Relaxed structures: Cd3SSeTe

One point defect at a time was put into Cd3SSeTe: Cd vacancy (next to 3 S and 1 Te); Te vacancy (site 2 of 2). The perfect cell has 36 atoms. Its lattice was held, and the atoms relaxed.

Cd3SSeTe (P3m1), relaxed in r2SCAN (VASP):
{"group": "P3m1", "cell": {"a": 4.381, "c": 21.46}, "sites": [["Cd", "1a", 0, 0, 0.1694], ["Cd", "1a", 0, 0, 0.4967], ["Cd", "1a", 0, 0, 0.8334], ["Cd", "1c", "2/3", "1/3", 0.3335], ["Cd", "1c", "2/3", "1/3", 0.6823], ["Cd", "1c", "2/3", "1/3", 0.9838], ["S", "1a", 0, 0, 0.7144], ["S", "1c", "2/3", "1/3", 0.8652], ["Se", "1a", 0, 0, 0.3731], ["Se", "1c", "2/3", "1/3", 0.2093], ["Te", "1a", 0, 0, 0.0372], ["Te", "1c", "2/3", "1/3", 0.5499]]}

A neutral Cd vacancy (next to 3 S and 1 Te) in Cd3SSeTe (P3m1), 36-atom cell, spin-polarized, relaxed in r2SCAN (VASP):
{"group": "P31m", "cell": {"a": 7.588, "c": 21.46}, "sites": [["Cd", "1a", 0, 0, 0.0201], ["Cd", "1a", 0, 0, 0.6676], ["Cd", "2b", "1/3", "2/3", 0.0196], ["Cd", "2b", "1/3", "2/3", 0.3126], ["Cd", "2b", "1/3", "2/3", 0.6636], ["Cd", "3c", 0, 0.6648, 0.8295], ["Cd", "3c", 0, 0.6676, 0.1735], ["Cd", "3c", 0, 0.6876, 0.5014], ["S", "1a", 0, 0, 0.1363], ["S", "2b", "1/3", "2/3", 0.1357], ["S", "3c", 0, 0.653, 0.2895], ["Se", "1a", 0, 0, 0.7916], ["Se", "2b", "1/3", "2/3", 0.7888], ["Se", "3c", 0, 0.6696, 0.6256], ["Te", "1a", 0, 0, 0.4326], ["Te", "2b", "1/3", "2/3", 0.4515], ["Te", "3c", 0, 0.6668, 0.9623]]}

A neutral Cd vacancy (next to 3 S and 1 Te) in Cd3SSeTe (P3m1), 36-atom cell, spin-polarized, relaxed in PBE (VASP):
{"group": "P31m", "cell": {"a": 7.657, "c": 21.684}, "sites": [["Cd", "1a", 0, 0, 0.3326], ["Cd", "1a", 0, 0, 0.9794], ["Cd", "2b", "1/3", "2/3", 0.3355], ["Cd", "2b", "1/3", "2/3", 0.6884], ["Cd", "2b", "1/3", "2/3", 0.9806], ["Cd", "3c", 0, 0.315, 0.4983], ["Cd", "3c", 0, 0.3333, 0.8268], ["Cd", "3c", 0, 0.3346, 0.1699], ["S", "1a", 0, 0, 0.8636], ["S", "2b", "1/3", "2/3", 0.865], ["S", "3c", 0, 0.3477, 0.7113], ["Se", "1a", 0, 0, 0.2086], ["Se", "2b", "1/3", "2/3", 0.2105], ["Se", "3c", 0, 0.3311, 0.3743], ["Te", "1a", 0, 0, 0.5653], ["Te", "2b", "1/3", "2/3", 0.5495], ["Te", "3c", 0, 0.3326, 0.0374]]}

A neutral Te vacancy (site 2 of 2) in Cd3SSeTe (P3m1), 36-atom cell, relaxed in r2SCAN (VASP):
{"group": "P31m", "cell": {"a": 7.588, "c": 21.46}, "sites": [["Cd", "1a", 0, 0, 0.1697], ["Cd", "1a", 0, 0, 0.505], ["Cd", "1a", 0, 0, 0.8064], ["Cd", "2b", "1/3", "2/3", 0.1592], ["Cd", "2b", "1/3", "2/3", 0.5027], ["Cd", "2b", "1/3", "2/3", 0.8448], ["Cd", "3c", 0, 0.2426, 0.0107], ["Cd", "3c", 0, 0.3371, 0.3152], ["Cd", "3c", 0, 0.3384, 0.6691], ["S", "1a", 0, 0, 0.2883], ["S", "2b", "1/3", "2/3", 0.2811], ["S", "3c", 0, 0.3258, 0.1304], ["Se", "1a", 0, 0, 0.6314], ["Se", "2b", "1/3", "2/3", 0.6278], ["Se", "3c", 0, 0.342, 0.7951], ["Te", "2b", "1/3", "2/3", 0.9746], ["Te", "3c", 0, 0.3323, 0.45]]}

A neutral Te vacancy (site 2 of 2) in Cd3SSeTe (P3m1), 36-atom cell, relaxed in PBE (VASP):
{"group": "P31m", "cell": {"a": 7.657, "c": 21.684}, "sites": [["Cd", "1a", 0, 0, 0.1942], ["Cd", "1a", 0, 0, 0.4956], ["Cd", "1a", 0, 0, 0.8304], ["Cd", "2b", "1/3", "2/3", 0.1555], ["Cd", "2b", "1/3", "2/3", 0.4976], ["Cd", "2b", "1/3", "2/3", 0.8396], ["Cd", "3c", 0, 0.6618, 0.3313], ["Cd", "3c", 0, 0.6635, 0.6842], ["Cd", "3c", 0, 0.7548, 0.9887], ["S", "1a", 0, 0, 0.7121], ["S", "2b", "1/3", "2/3", 0.7184], ["S", "3c", 0, 0.6737, 0.8692], ["Se", "1a", 0, 0, 0.3694], ["Se", "2b", "1/3", "2/3", 0.3727], ["Se", "3c", 0, 0.6581, 0.2055], ["Te", "2b", "1/3", "2/3", 0.026], ["Te", "3c", 0, 0.6674, 0.5499]]}
